Relaxed structures: Ge3Si7

In Ge3Si7, every Ge atom was replaced by C or Sn. Each began in the structure of Ge3Si7, and the atoms and the lattice relaxed within its symmetry.

Ge3Si7 (I-4m2), relaxed in HSE06:
{"group": "I-4m2", "cell": {"a": 3.895, "c": 27.54}, "sites": [["Ge", "2b", 0, 0, 0.5], ["Ge", "4f", 0, 0.5, 0.0528], ["Si", "2c", 0, 0.5, 0.25], ["Si", "4e", 0, 0, 0.1034], ["Si", "4e", 0, 0, 0.2989], ["Si", "4f", 0, 0.5, 0.6522]]}

C3Si7 (I-4m2), unstable to distortion according to a learned potential, relaxed in HSE06:
{"group": "I-4m2", "cell": {"a": 3.401, "c": 25.163}, "sites": [["C", "2b", 0, 0, 0.5], ["C", "4f", 0, 0.5, 0.033], ["Si", "2c", 0, 0.5, 0.25], ["Si", "4e", 0, 0, 0.07], ["Si", "4e", 0, 0, 0.3097], ["Si", "4f", 0, 0.5, 0.6318]]}

Sn3Si7 (I-4m2), held on the lattice of Ge3Si7, relaxed in r2SCAN:
{"group": "I-4m2", "cell": {"a": 3.897, "c": 27.5}, "sites": [["Si", "2c", 0, 0.5, 0.25], ["Si", "4e", 0, 0, 0.1182], ["Si", "4e", 0, 0, 0.2939], ["Si", "4f", 0, 0.5, 0.6619], ["Sn", "2b", 0, 0, 0.5], ["Sn", "4f", 0, 0.5, 0.0642]]}

Sn3Si7 (I-4m2), held on the lattice of Ge3Si7, relaxed in PBEsol:
{"group": "I-4m2", "cell": {"a": 3.893, "c": 27.441}, "sites": [["Si", "2c", 0, 0.5, 0.25], ["Si", "4e", 0, 0, 0.1187], ["Si", "4e", 0, 0, 0.2937], ["Si", "4f", 0, 0.5, 0.6623], ["Sn", "2b", 0, 0, 0.5], ["Sn", "4f", 0, 0.5, 0.0645]]}

Sn3Si7 (I-4m2), held on the lattice of Ge3Si7, relaxed in HSE06:
{"group": "I-4m2", "cell": {"a": 3.898, "c": 27.505}, "sites": [["Si", "2c", 0, 0.5, 0.25], ["Si", "4e", 0, 0, 0.1177], ["Si", "4e", 0, 0, 0.2942], ["Si", "4f", 0, 0.5, 0.6615], ["Sn", "2b", 0, 0, 0.5], ["Sn", "4f", 0, 0.5, 0.0638]]}
